Relaxed structures from a DFT study of Cr on Si's site in Si2ON2 (Cmc21)

They can include metastable forms and reference structures, such as a clean host or a free molecule. Learned potentials proposed many of the starting structures, and made any amorphous part.

A periodic cell (CrN32O16Si31, charge -2, atomic moments summing to 3.3 μB), relaxed in r2SCAN:
80
Lattice="8.8846 -5.5009 0 -8.8846 -5.5009 0 0 -5.5009 -9.712" pbc="T T T"
Si -2.989 -12.896 -9.71
Si -1.607 -10.158 -9.699
Si 1.563 -10.204 -9.707
Si 7.221 -10.086 -9.683
Si 2.761 -7.434 -9.705
Cr 1.516 -15.503 -9.616
O 4.522 -12.315 -9.594
O -4.546 -12.505 -9.506
O -0.257 -14.984 -9.36
O -0.022 -9.876 -9.443
N -2.015 -11.67 -8.954
N 1.938 -11.712 -8.968
N 2.545 -9.009 -8.974
N 6.131 -8.93 -8.962
N 6.992 -11.652 -8.942
N -2.531 -8.893 -8.947
N -5.951 -8.82 -8.911
N 1.736 -6.395 -8.935
Si 1.57 -11.863 -7.296
Si -1.581 -11.823 -7.296
Si -5.915 -9.07 -7.277
Si 2.82 -9.084 -7.279
Si 5.926 -9.052 -7.27
Si -2.849 -9.05 -7.254
Si -1.563 -6.272 -7.268
Si 1.542 -6.325 -7.303
O -0.016 -12.184 -7.078
O 4.381 -9.387 -6.921
O -0.025 -6.556 -6.867
O -4.368 -9.408 -6.827
N 2.491 -13.081 -6.517
N -2.526 -13.042 -6.531
N -6.865 -10.329 -6.537
N -1.887 -10.294 -6.539
N 1.902 -10.339 -6.542
N 6.877 -10.278 -6.523
N 2.452 -7.582 -6.524
N -2.489 -7.53 -6.521
Si -1.554 -10.149 -4.854
Si -6.038 -7.441 -4.858
Si -2.881 -7.401 -4.852
Si 2.86 -7.421 -4.876
Si 6.002 -7.391 -4.855
Si 1.583 -4.687 -4.889
Si -1.584 -4.646 -4.864
Si 1.585 -10.184 -4.848
O -0.001 -4.35 -4.66
O 0.011 -9.825 -4.6
O -4.457 -7.108 -4.605
O 4.432 -7.056 -4.628
N 1.904 -11.724 -4.15
N 2.541 -8.933 -4.153
N -1.963 -11.649 -4.105
N -6.406 -8.949 -4.105
N -2.485 -8.908 -4.098
N 6.399 -8.897 -4.097
N 1.927 -6.189 -4.106
N -1.973 -6.149 -4.089
Si 2.851 -9.086 -2.452
Si -2.898 -9.07 -2.429
Si -7.33 -6.298 -2.446
Si -1.59 -6.323 -2.415
Si 1.574 -6.343 -2.43
Si 7.308 -6.303 -2.425
Si -2.871 -3.555 -2.424
Si 2.827 -3.571 -2.43
O -0.024 -12.182 -2.245
O -4.474 -9.391 -2.217
O 4.45 -9.377 -2.205
O -0.015 -6.657 -2.198
N 1.885 -10.288 -1.883
N -2.009 -10.319 -1.662
N -6.435 -7.58 -1.687
N -2.543 -7.552 -1.666
N 6.419 -7.566 -1.669
N 2.542 -7.543 -1.694
N -1.955 -4.807 -1.664
N 1.911 -4.823 -1.677
Si 2.984 -7.376 -0.014
Si -2.843 -1.854 -0.004

A periodic cell (CrN32O16Si31, charge -3, atomic moments summing to 2.6 μB), relaxed in r2SCAN:
80
Lattice="8.8846 -5.5009 0 -8.8846 -5.5009 0 0 -5.5009 -9.712" pbc="T T T"
Si -1.229 -15.534 -9.711
Cr 1.086 -15.515 -9.71
Si -2.849 -12.995 -9.696
Si 2.893 -12.961 -9.706
Si -1.596 -10.191 -9.696
Si 1.582 -10.2 -9.705
Si -2.859 -7.38 -9.695
Si 2.859 -7.415 -9.695
O 4.455 -12.5 -9.583
O -4.424 -12.654 -9.474
O -0.008 -9.872 -9.479
N 1.95 -11.701 -8.956
N 2.527 -8.983 -8.96
N -2.53 -14.497 -8.944
N 2.662 -14.403 -8.926
N -1.959 -11.702 -8.944
N 6.916 -11.689 -8.926
N -2.53 -8.949 -8.948
N 1.941 -6.265 -8.941
Si -1.56 -11.867 -7.286
Si 1.595 -11.871 -7.29
Si -5.968 -9.103 -7.314
Si -2.855 -9.095 -7.264
Si 2.866 -9.098 -7.283
Si 6.014 -9.124 -7.299
Si -1.552 -6.336 -7.311
Si 1.58 -6.337 -7.331
O 0.014 -12.177 -7.029
O 4.438 -9.409 -6.986
O 0.01 -6.651 -6.959
O -4.403 -9.425 -6.915
N -2.475 -13.108 -6.52
N 2.509 -13.101 -6.515
N -1.921 -10.351 -6.526
N 1.955 -10.356 -6.529
N -6.904 -10.34 -6.527
N 6.922 -10.35 -6.502
N -2.454 -7.598 -6.508
N 2.485 -7.602 -6.518
Si -6.008 -7.471 -4.857
Si 2.876 -7.46 -4.863
Si 6.033 -7.452 -4.852
Si 1.595 -4.712 -4.872
Si -1.555 -10.206 -4.847
Si 1.603 -10.218 -4.845
Si -2.849 -7.459 -4.85
Si -1.57 -4.704 -4.849
O 0.021 -9.889 -4.624
O -4.428 -7.154 -4.609
O 4.457 -7.125 -4.63
O 0.012 -4.395 -4.617
N -1.945 -11.707 -4.094
N 1.956 -11.741 -4.127
N -6.378 -8.976 -4.093
N -2.466 -8.96 -4.09
N 2.524 -8.964 -4.115
N 6.409 -8.955 -4.083
N -1.965 -6.199 -4.082
N 1.971 -6.21 -4.097
Si -2.825 -9.132 -2.401
Si 2.832 -9.132 -2.406
Si -7.301 -6.355 -2.425
Si -1.587 -6.353 -2.411
Si 1.589 -6.358 -2.425
Si 7.345 -6.348 -2.403
Si -2.874 -3.584 -2.408
Si 2.892 -3.604 -2.417
O -8.869 -6.796 -2.286
O -4.417 -9.455 -2.212
O 4.439 -9.398 -2.2
O -0.002 -6.607 -2.245
N 1.901 -10.361 -1.784
N -1.888 -10.348 -1.676
N -6.359 -7.605 -1.677
N -2.514 -7.591 -1.678
N 2.498 -7.59 -1.684
N 6.418 -7.596 -1.658
N -1.968 -4.844 -1.655
N 1.957 -4.845 -1.669
O -0.18 -8.677 -0.212

A periodic cell (CrN32O16Si31, charge +1, net moment 1 μB), relaxed in HSE06:
80
Lattice="8.8846 -5.5009 0 -8.8846 -5.5009 0 0 -5.5009 -9.712" pbc="T T T"
Si -1.569 -10.182 -9.711
Cr -7.32 -10.136 -9.706
O -0.071 -15.258 -9.499
O -4.434 -12.572 -9.48
O 4.468 -12.574 -9.49
O 0.002 -9.85 -9.467
N -2.547 -14.434 -8.952
N -6.9 -11.675 -8.96
N -1.935 -11.69 -8.954
N 1.95 -11.686 -8.955
N 6.943 -11.685 -8.963
N -2.495 -8.94 -8.955
N 2.496 -8.93 -8.959
N 2.567 -14.41 -8.937
Si -1.565 -11.839 -7.28
Si 1.572 -11.832 -7.279
Si -2.85 -9.087 -7.278
Si 2.862 -9.082 -7.28
Si 5.997 -9.077 -7.272
Si -1.585 -6.325 -7.286
Si 1.563 -6.329 -7.26
Si -5.984 -9.075 -7.236
O -0.004 -6.644 -7.079
O 0.007 -12.173 -7.043
O -4.425 -9.421 -7.026
O 4.427 -9.401 -7.022
N -2.5 -13.073 -6.527
N 2.508 -13.067 -6.521
N -6.943 -10.316 -6.533
N -1.925 -10.326 -6.527
N 1.933 -10.319 -6.528
N 6.932 -10.321 -6.532
N -2.491 -7.573 -6.531
N 2.491 -7.567 -6.53
Si -1.57 -10.177 -4.853
Si 1.565 -10.171 -4.856
Si -6.003 -7.417 -4.85
Si -2.865 -7.424 -4.858
Si 2.872 -7.412 -4.859
Si 6.013 -7.426 -4.855
Si -1.578 -4.674 -4.858
Si 1.562 -4.666 -4.852
O 0.001 -9.855 -4.589
O -4.436 -7.098 -4.606
O 4.44 -7.102 -4.608
O -0.006 -4.345 -4.621
N -1.946 -11.687 -4.102
N 1.946 -11.682 -4.098
N -6.394 -8.926 -4.103
N -2.498 -8.934 -4.104
N 2.491 -8.924 -4.103
N 6.382 -8.937 -4.101
N -1.94 -6.185 -4.103
N 1.942 -6.176 -4.102
Si 2.901 -9.052 -2.451
Si -2.879 -9.077 -2.438
Si -7.332 -6.378 -2.449
Si -1.571 -6.337 -2.432
Si 1.562 -6.33 -2.433
Si 7.293 -6.333 -2.432
Si -2.86 -3.594 -2.43
Si 2.868 -3.593 -2.436
O -0.011 -12.126 -2.167
O -4.45 -9.394 -2.183
O 4.444 -9.418 -2.174
O 0 -6.665 -2.184
N -1.979 -10.333 -1.675
N 1.966 -10.341 -1.677
N -6.396 -7.581 -1.672
N -2.493 -7.578 -1.673
N 2.491 -7.578 -1.669
N 6.398 -7.589 -1.674
N -1.943 -4.832 -1.67
N 1.946 -4.828 -1.672
Si -2.862 -7.417 -0.004
Si 2.906 -7.38 -0.013
Si 1.566 -4.676 -0.002
Si 7.227 -4.672 -0.006
Si 2.91 -1.95 -0.017
Si -2.851 -1.935 -0.005

A periodic cell (CrN32O16Si31, net moment 2 μB), relaxed in HSE06:
80
Lattice="8.8846 -5.5009 0 -8.8846 -5.5009 0 0 -5.5009 -9.712" pbc="T T T"
Si -1.571 -10.182 -9.708
Si 1.576 -10.185 -9.711
Si 7.216 -10.151 -9.702
Cr -7.383 -10.101 -9.706
O -4.471 -12.548 -9.5
O 4.476 -12.538 -9.512
O 0.003 -9.865 -9.464
O -0.141 -15.179 -9.417
N -2.623 -14.436 -8.957
N -6.97 -11.721 -8.955
N -1.956 -11.691 -8.956
N 1.954 -11.692 -8.958
N 6.95 -11.68 -8.956
N -2.495 -8.934 -8.952
N 2.512 -8.948 -8.962
N 2.621 -14.406 -8.935
Si -1.563 -11.84 -7.287
Si 1.579 -11.846 -7.286
Si -5.964 -9.085 -7.262
Si -2.843 -9.082 -7.273
Si 2.852 -9.085 -7.281
Si 5.976 -9.073 -7.27
Si -1.57 -6.315 -7.282
Si 1.573 -6.333 -7.282
O 0.007 -12.183 -7.057
O -4.403 -9.418 -6.98
O 4.416 -9.402 -6.985
O -0.001 -6.624 -7.017
N -2.502 -13.068 -6.528
N 2.515 -13.078 -6.527
N -6.916 -10.325 -6.536
N -1.908 -10.323 -6.53
N 1.927 -10.33 -6.533
N 6.92 -10.313 -6.531
N -2.481 -7.568 -6.529
N 2.484 -7.578 -6.525
Si -1.556 -10.173 -4.853
Si 1.581 -10.182 -4.854
Si -6.007 -7.433 -4.858
Si -2.863 -7.424 -4.859
Si 2.876 -7.427 -4.862
Si 6.019 -7.418 -4.854
Si -1.572 -4.671 -4.862
Si 1.577 -4.681 -4.865
O 0.013 -9.853 -4.593
O -4.436 -7.114 -4.609
O 4.447 -7.099 -4.614
O 0.004 -4.361 -4.635
N -1.943 -11.678 -4.098
N 1.942 -11.702 -4.118
N -6.39 -8.942 -4.106
N -2.484 -8.931 -4.102
N 2.516 -8.937 -4.112
N 6.405 -8.925 -4.099
N -1.948 -6.177 -4.101
N 1.95 -6.188 -4.102
Si -2.88 -9.079 -2.436
Si 2.895 -9.085 -2.443
Si -7.306 -6.348 -2.446
Si -1.573 -6.337 -2.429
Si 1.571 -6.346 -2.431
Si 7.314 -6.325 -2.426
Si -2.847 -3.581 -2.428
Si 2.86 -3.595 -2.434
O 0.003 -12.129 -2.186
O -4.451 -9.403 -2.2
O 4.465 -9.386 -2.189
O -0.001 -6.668 -2.195
N -1.981 -10.33 -1.667
N 1.987 -10.347 -1.732
N -6.409 -7.597 -1.677
N -2.504 -7.575 -1.672
N 2.496 -7.587 -1.67
N 6.422 -7.583 -1.668
N -1.937 -4.829 -1.669
N 1.945 -4.839 -1.672
Si -2.907 -7.411 -0.005
Si 2.912 -7.401 -0.006
Si -2.848 -1.924 -0.003
Si 2.854 -1.929 -0.009

A periodic cell (CrN32O16Si31, charge -1, net moment 3 μB), relaxed in HSE06:
80
Lattice="8.8846 -5.5009 0 -8.8846 -5.5009 0 0 -5.5009 -9.712" pbc="T T T"
Si -2.955 -12.882 -9.703
Si -1.556 -10.164 -9.693
Si -2.856 -7.403 -9.703
Si 7.21 -10.096 -9.615
O -4.511 -12.484 -9.52
O 4.463 -12.548 -9.541
O 0.026 -9.875 -9.466
O -0.243 -15.117 -9.107
N 2.613 -14.429 -8.956
N 1.95 -11.72 -8.98
N 2.557 -8.984 -8.984
N 1.823 -6.304 -8.98
N -1.975 -11.671 -8.947
N 6.901 -11.654 -8.925
N -2.47 -8.91 -8.938
N 6.147 -8.911 -8.949
Si 1.583 -11.875 -7.307
Si -1.564 -11.824 -7.282
Si -5.979 -9.111 -7.318
Si -2.85 -9.069 -7.264
Si 2.844 -9.094 -7.292
Si 5.948 -9.045 -7.251
Si -1.586 -6.291 -7.265
Si 1.543 -6.341 -7.321
O 0.002 -12.174 -7.063
O -4.406 -9.418 -6.992
O -0.029 -6.607 -6.969
O 4.4 -9.381 -6.925
N 1.929 -10.353 -6.56
N 2.513 -13.107 -6.547
N -2.501 -13.043 -6.512
N -6.899 -10.355 -6.548
N -1.905 -10.306 -6.516
N 6.888 -10.291 -6.513
N -2.493 -7.555 -6.513
N 2.453 -7.592 -6.546
Si 1.604 -10.211 -4.875
Si -6.009 -7.474 -4.886
Si 2.877 -7.449 -4.892
Si -1.566 -4.65 -4.859
Si 1.592 -4.715 -4.887
Si -1.537 -10.15 -4.842
Si -2.864 -7.41 -4.844
Si 6.029 -7.386 -4.836
O 0.038 -9.851 -4.605
O -4.442 -7.135 -4.603
O 4.447 -7.09 -4.631
O 0.019 -4.377 -4.648
N 1.917 -11.757 -4.176
N 2.561 -8.968 -4.155
N -1.947 -11.639 -4.067
N -6.365 -8.985 -4.123
N -2.443 -8.901 -4.075
N 6.453 -8.883 -4.085
N 1.942 -6.224 -4.116
N -1.969 -6.147 -4.086
Si 2.925 -9.121 -2.473
Si -7.26 -6.359 -2.484
Si -2.851 -9.066 -2.409
Si 1.578 -6.378 -2.443
Si -1.577 -6.317 -2.417
Si 7.349 -6.283 -2.393
Si 2.882 -3.627 -2.448
Si -2.806 -3.541 -2.418
O 0.034 -12.11 -2.19
O -4.42 -9.431 -2.214
O 4.513 -9.334 -2.209
O -0.007 -6.671 -2.204
N 2.086 -10.401 -1.824
N -6.403 -7.637 -1.705
N 2.486 -7.625 -1.692
N -2.52 -7.545 -1.656
N 1.963 -4.871 -1.688
N -1.912 -4.803 -1.657
N -1.917 -10.282 -1.617
N 6.458 -7.548 -1.648
Cr 1.385 -10.131 -0.059
Si 2.899 -7.462 -0.016
Si 1.602 -4.709 -0.011
Si 2.821 -1.931 -0.023

A periodic cell (CrN32O16Si31, charge -2, net moment 4 μB), relaxed in HSE06:
80
Lattice="8.8846 -5.5009 0 -8.8846 -5.5009 0 0 -5.5009 -9.712" pbc="T T T"
Si -2.994 -12.876 -9.695
Si -1.563 -10.159 -9.686
Si -2.852 -7.378 -9.702
O 4.483 -12.461 -9.588
Si 7.231 -10.07 -9.577
O -4.547 -12.473 -9.515
O 0.024 -9.888 -9.461
O -0.305 -15.03 -8.958
N 1.943 -11.737 -8.985
N 2.586 -9.027 -8.994
N -6.159 -8.909 -8.965
N 6.087 -8.913 -8.956
N 1.715 -6.417 -8.978
N -2 -11.663 -8.942
N 6.924 -11.65 -8.917
N -2.479 -8.898 -8.936
Si 1.587 -11.891 -7.314
Si -1.565 -11.822 -7.283
Si -5.958 -9.112 -7.349
Si -2.849 -9.06 -7.256
Si 2.838 -9.102 -7.298
Si 5.934 -9.04 -7.254
Si 1.529 -6.353 -7.338
Si -1.578 -6.275 -7.255
O -0.001 -12.168 -7.067
O -4.389 -9.416 -6.939
O 4.392 -9.373 -6.903
O -0.036 -6.581 -6.896
N -6.874 -10.367 -6.566
N 1.933 -10.367 -6.563
N 2.507 -13.121 -6.545
N -2.502 -13.038 -6.511
N -1.894 -10.298 -6.518
N 6.861 -10.287 -6.499
N 2.442 -7.605 -6.548
N -2.486 -7.546 -6.507
Si 1.621 -10.226 -4.872
Si -6.008 -7.491 -4.893
Si 2.874 -7.457 -4.902
Si 1.603 -4.726 -4.913
Si -1.563 -4.642 -4.858
Si -1.527 -10.146 -4.842
Si -2.857 -7.407 -4.838
Si 6.029 -7.377 -4.835
O 0.026 -4.381 -4.666
O 0.05 -9.864 -4.609
O -4.438 -7.151 -4.606
O 4.445 -7.089 -4.639
N 1.928 -11.774 -4.19
N 2.575 -8.973 -4.166
N -1.966 -11.621 -4.061
N -6.357 -9.003 -4.128
N -2.418 -8.891 -4.065
N 6.469 -8.868 -4.079
N 1.939 -6.231 -4.125
N -1.975 -6.135 -4.076
Si 2.923 -9.124 -2.472
Si -7.253 -6.362 -2.488
Si 2.888 -3.633 -2.451
Si -2.836 -9.068 -2.397
Si 1.585 -6.383 -2.448
Si -1.578 -6.313 -2.408
Si 7.366 -6.276 -2.391
Si -2.799 -3.528 -2.413
O 0.037 -12.166 -2.271
O -4.408 -9.443 -2.225
O 4.522 -9.323 -2.221
O -0.007 -6.671 -2.21
N 2.082 -10.404 -1.876
N -6.398 -7.65 -1.708
N 2.512 -7.611 -1.711
N 1.96 -4.873 -1.694
N -1.909 -4.795 -1.653
N -1.878 -10.269 -1.6
N -2.53 -7.538 -1.647
N 6.474 -7.539 -1.643
Cr 1.278 -10.139 -0.107
Si 2.927 -7.468 -0.018
Si 1.606 -4.728 -0.011
Si 2.777 -1.944 -0.012

A periodic cell (CrN32O16Si31, charge -3, net moment 3 μB), relaxed in HSE06:
80
Lattice="8.8846 -5.5009 0 -8.8846 -5.5009 0 0 -5.5009 -9.712" pbc="T T T"
Cr 1.07 -15.647 -9.656
Si 2.878 -12.952 -9.699
Si 7.571 -10.18 -9.667
Si 2.826 -7.413 -9.709
O 4.443 -12.521 -9.551
O -4.452 -12.641 -9.507
O -0.014 -9.863 -9.505
N -2.442 -14.439 -8.977
N -1.97 -11.679 -8.978
N 1.933 -11.683 -8.97
N 6.956 -11.715 -9.027
N 2.518 -8.972 -8.981
N -2.523 -8.925 -8.993
N 2.548 -14.377 -8.921
N 1.854 -6.311 -8.936
O 8.607 -10.261 -8.176
Si -1.304 -6.099 -7.417
Si -1.586 -11.804 -7.306
Si 1.581 -11.839 -7.295
Si -5.98 -9.066 -7.316
Si 2.883 -9.074 -7.306
Si 6.041 -9.08 -7.316
Si -2.824 -8.975 -7.293
Si 1.577 -6.331 -7.291
O -0.008 -12.115 -7.069
O 4.456 -9.38 -7.099
O -4.39 -9.31 -6.998
O 0.074 -6.778 -6.802
N -1.936 -10.287 -6.563
N -2.39 -7.484 -6.589
N -2.497 -13.053 -6.547
N 2.473 -13.075 -6.515
N -6.82 -10.35 -6.507
N 1.973 -10.327 -6.54
N 6.818 -10.332 -6.461
N 2.55 -7.578 -6.533
Si -1.564 -10.154 -4.887
Si 1.601 -10.182 -4.861
Si -5.999 -7.426 -4.87
Si -2.822 -7.394 -4.947
Si 2.884 -7.432 -4.871
Si 6.028 -7.415 -4.875
Si -1.582 -4.674 -4.863
Si 1.599 -4.683 -4.883
O 0.018 -9.868 -4.655
O -4.415 -7.116 -4.671
O 0.012 -4.373 -4.66
O 4.457 -7.103 -4.61
N -1.955 -11.662 -4.14
N 1.962 -11.698 -4.128
N -6.396 -8.928 -4.103
N -2.468 -8.901 -4.134
N 2.512 -8.928 -4.118
N 6.412 -8.913 -4.1
N -1.953 -6.168 -4.089
N 1.968 -6.185 -4.099
Si -2.851 -9.094 -2.452
Si 2.819 -9.109 -2.415
Si -7.339 -6.299 -2.44
Si -1.583 -6.328 -2.433
Si 1.588 -6.332 -2.432
Si 7.293 -6.308 -2.449
Si -2.892 -3.568 -2.442
Si 2.859 -3.555 -2.434
O -0.027 -12.223 -2.303
O -4.447 -9.358 -2.236
O 4.424 -9.399 -2.219
O 0 -6.619 -2.199
N 1.855 -10.303 -1.783
N -1.992 -10.339 -1.704
N -6.417 -7.565 -1.683
N -2.486 -7.577 -1.686
N 2.488 -7.569 -1.677
N 6.374 -7.572 -1.707
N -1.969 -4.818 -1.685
N 1.951 -4.817 -1.683
Si -2.872 -7.464 -0.011
Si -1.601 -4.664 -0.013
Si 1.572 -4.681 -0.008
Si -2.878 -1.891 -0.028

A periodic cell (CrN32O16Si31, charge -4, net moment 4 μB), relaxed in HSE06:
80
Lattice="8.8846 -5.5009 0 -8.8846 -5.5009 0 0 -5.5009 -9.712" pbc="T T T"
Si 2.882 -12.968 -9.683
Si 1.584 -10.184 -9.708
Si 2.846 -7.411 -9.695
Cr 0.981 -15.623 -9.626
O -4.419 -12.664 -9.57
O 4.456 -12.514 -9.554
O -0.012 -9.873 -9.518
N -2.479 -14.471 -8.986
N -1.955 -11.694 -8.994
N 1.941 -11.686 -8.961
N 6.984 -11.678 -9.029
N 2.531 -8.981 -8.98
N -2.51 -8.922 -9.002
N 2.581 -14.385 -8.902
N 1.97 -6.295 -8.919
O 0.061 -5.068 -7.89
Si -1.254 -6.163 -7.403
Si 1.386 -6.214 -7.355
Si -1.577 -11.828 -7.32
Si 1.592 -11.839 -7.289
Si -5.972 -9.088 -7.301
Si 6.01 -9.116 -7.331
Si -2.83 -8.989 -7.306
Si 2.846 -9.024 -7.288
O -0.002 -12.14 -7.07
O 4.427 -9.378 -7.068
O -4.378 -9.337 -6.986
O 0.024 -7.015 -6.737
N -2.5 -13.078 -6.573
N -1.926 -10.302 -6.587
N -2.451 -7.486 -6.612
N 2.488 -13.07 -6.507
N 1.952 -10.318 -6.537
N 6.839 -10.346 -6.492
N 2.495 -7.539 -6.548
N -6.761 -10.358 -6.448
Si -2.847 -7.398 -4.968
Si -1.574 -10.17 -4.91
Si 1.588 -10.167 -4.857
Si -6.017 -7.416 -4.859
Si 2.851 -7.415 -4.911
Si 6.001 -7.438 -4.906
Si -1.583 -4.685 -4.884
Si 1.609 -4.683 -4.868
O 0.006 -4.388 -4.662
O -0.004 -9.881 -4.643
O -4.428 -7.115 -4.644
O 4.442 -7.116 -4.632
N -1.969 -11.687 -4.179
N -2.495 -8.916 -4.172
N 1.954 -11.683 -4.121
N -6.43 -8.905 -4.084
N 2.489 -8.906 -4.122
N 6.397 -8.929 -4.115
N -1.961 -6.182 -4.107
N 1.976 -6.174 -4.077
Si -2.887 -9.09 -2.5
Si -1.576 -6.339 -2.451
Si 7.272 -6.343 -2.493
Si -2.914 -3.583 -2.451
Si 2.789 -9.098 -2.417
Si -7.352 -6.277 -2.424
Si 1.601 -6.327 -2.421
Si 2.828 -3.531 -2.424
O -0.046 -12.223 -2.327
O -4.473 -9.329 -2.254
O 4.403 -9.411 -2.235
O 0.005 -6.6 -2.208
N -2.076 -10.378 -1.775
N 1.802 -10.271 -1.8
N -2.455 -7.607 -1.707
N 2.504 -7.556 -1.669
N 6.369 -7.59 -1.712
N -6.432 -7.549 -1.674
N -1.985 -4.834 -1.695
N 1.95 -4.811 -1.672
Si -1.37 -10.145 -0.127
Si -2.852 -7.484 -0.028
Si -1.597 -4.671 -0.025
Si -2.859 -1.869 -0.02

A periodic cell (CrN32O16Si31, charge -3, net moment 5 μB), relaxed in HSE06:
80
Lattice="8.8846 -5.5009 0 -8.8846 -5.5009 0 0 -5.5009 -9.712" pbc="T T T"
Si 2.857 -12.981 -9.71
Si 2.83 -7.414 -9.707
O 4.42 -12.523 -9.566
Si 7.415 -10.162 -9.616
O -4.456 -12.585 -9.53
O 0.002 -9.854 -9.504
N -2.558 -14.424 -8.973
N -1.958 -11.675 -8.97
N 1.92 -11.704 -8.975
N 6.88 -11.713 -9.002
N 2.552 -8.994 -8.985
N -2.519 -8.928 -8.982
N 2.593 -14.409 -8.934
N 1.893 -6.318 -8.933
O 8.508 -10.155 -8.31
Si -1.369 -6.126 -7.402
Si 1.583 -11.858 -7.299
Si -1.574 -11.804 -7.298
Si -5.967 -9.084 -7.332
Si 2.87 -9.084 -7.301
Si 6.008 -9.061 -7.29
Si -2.819 -8.986 -7.282
Si 1.605 -6.336 -7.315
O -0.006 -12.136 -7.053
O 4.439 -9.379 -7.031
O -4.378 -9.319 -6.97
O 0.065 -6.701 -6.861
N -1.917 -10.285 -6.55
N -2.382 -7.49 -6.574
N 2.484 -13.092 -6.525
N -2.498 -13.04 -6.534
N -6.825 -10.354 -6.518
N 1.964 -10.343 -6.545
N 6.825 -10.316 -6.464
N 2.521 -7.594 -6.525
Si -1.544 -10.151 -4.874
Si 1.616 -10.2 -4.859
Si -5.991 -7.449 -4.88
Si -2.815 -7.391 -4.928
Si 2.885 -7.443 -4.873
Si 6.028 -7.399 -4.859
Si -1.572 -4.661 -4.86
Si 1.607 -4.694 -4.89
O -4.407 -7.128 -4.669
O 0.021 -4.367 -4.664
O 0.035 -9.873 -4.641
O 4.456 -7.09 -4.612
N 1.964 -11.727 -4.143
N -1.957 -11.646 -4.111
N -6.373 -8.952 -4.108
N -2.439 -8.894 -4.118
N 2.541 -8.946 -4.135
N 6.425 -8.899 -4.094
N -1.952 -6.154 -4.085
N 1.961 -6.198 -4.107
Si -2.832 -9.079 -2.44
Si 2.829 -9.119 -2.427
Si -7.317 -6.319 -2.448
Si -1.572 -6.317 -2.429
Si 1.596 -6.341 -2.437
Si 7.317 -6.311 -2.425
Si -2.884 -3.563 -2.437
Si 2.88 -3.571 -2.436
O -0.012 -12.241 -2.294
O -4.42 -9.38 -2.235
O 4.438 -9.398 -2.218
O 0.006 -6.609 -2.202
N 1.863 -10.315 -1.834
N -1.945 -10.319 -1.667
N -6.4 -7.585 -1.688
N -2.48 -7.564 -1.68
N 2.496 -7.579 -1.696
N 6.378 -7.564 -1.695
N -1.958 -4.809 -1.677
N 1.969 -4.83 -1.685
Cr 1.014 -10.075 -0.01
Si -2.894 -7.43 -0.012
Si -1.584 -4.659 -0.006
Si 1.589 -4.693 -0.009
Si -2.913 -1.909 -0.025

A periodic cell (CrN32O16Si31, charge +2), relaxed in DD-RSH-CAM:
80
Lattice="8.8846 -5.5009 0 -8.8846 -5.5009 0 0 -5.5009 -9.712" pbc="T T T"
Si -2.845 -12.921 -9.709
Si -1.573 -10.19 -9.709
O -0.012 -15.463 -9.534
O -4.437 -12.655 -9.498
O 4.437 -12.726 -9.501
O 0 -9.913 -9.5
N -6.855 -11.636 -8.951
N -2.46 -14.415 -8.935
N 2.459 -14.446 -8.939
N -1.973 -11.675 -8.935
N 1.975 -11.68 -8.942
N 6.868 -11.674 -8.943
N -2.449 -8.931 -8.94
N 2.45 -8.923 -8.943
Si -1.573 -11.821 -7.273
Si 1.567 -11.814 -7.273
Si -2.839 -9.075 -7.28
Si 2.869 -9.074 -7.276
Si 6.019 -9.062 -7.267
Si -1.602 -6.316 -7.283
Si -5.988 -9.071 -7.205
O -0.004 -6.573 -7.166
Si 1.558 -6.313 -7.216
O 0.004 -12.097 -7.072
O -4.43 -9.352 -7.108
O 4.439 -9.327 -7.087
N -2.464 -13.074 -6.511
N 2.467 -13.072 -6.515
N -6.909 -10.32 -6.505
N -1.97 -10.329 -6.509
N 1.979 -10.325 -6.51
N 6.901 -10.328 -6.517
N -2.457 -7.581 -6.514
N 2.46 -7.57 -6.519
Si 1.562 -10.175 -4.854
Si -2.858 -7.429 -4.851
Si 2.874 -7.412 -4.853
Si 6.02 -7.432 -4.851
Si -1.587 -4.681 -4.853
Si -1.579 -10.181 -4.847
Si -6 -7.423 -4.848
Si 1.556 -4.667 -4.834
O -0.01 -4.407 -4.652
O -0.001 -9.919 -4.624
O -4.436 -7.159 -4.649
O 4.441 -7.17 -4.637
N -1.983 -11.675 -4.085
N 1.988 -11.665 -4.073
N -6.43 -8.913 -4.089
N -2.466 -8.923 -4.088
N 2.454 -8.916 -4.086
N 6.418 -8.926 -4.086
N -1.978 -6.172 -4.087
N 1.976 -6.165 -4.093
Si 2.931 -8.999 -2.465
Si -7.345 -6.402 -2.458
Si -2.873 -9.053 -2.434
Si -1.581 -6.32 -2.428
Si 1.549 -6.31 -2.44
Si 7.277 -6.313 -2.428
Si -2.841 -3.577 -2.427
Si 2.874 -3.594 -2.441
O -0.015 -12.031 -2.188
O -4.446 -9.324 -2.208
O 4.453 -9.348 -2.2
O -0.007 -6.598 -2.216
N -2.008 -10.324 -1.662
N -6.434 -7.592 -1.663
N -2.466 -7.573 -1.657
N 2.452 -7.573 -1.665
N 6.421 -7.582 -1.659
N -1.974 -4.83 -1.657
N 1.983 -4.835 -1.661
N 2.037 -10.345 -1.613
Si 2.877 -7.37 -0.029
Cr -7.266 -4.692 -0.009
Si 1.557 -4.684 -0.007
Si 7.215 -4.695 -0.006
Si -2.857 -1.957 0.001
Si 2.921 -2.001 -0.034
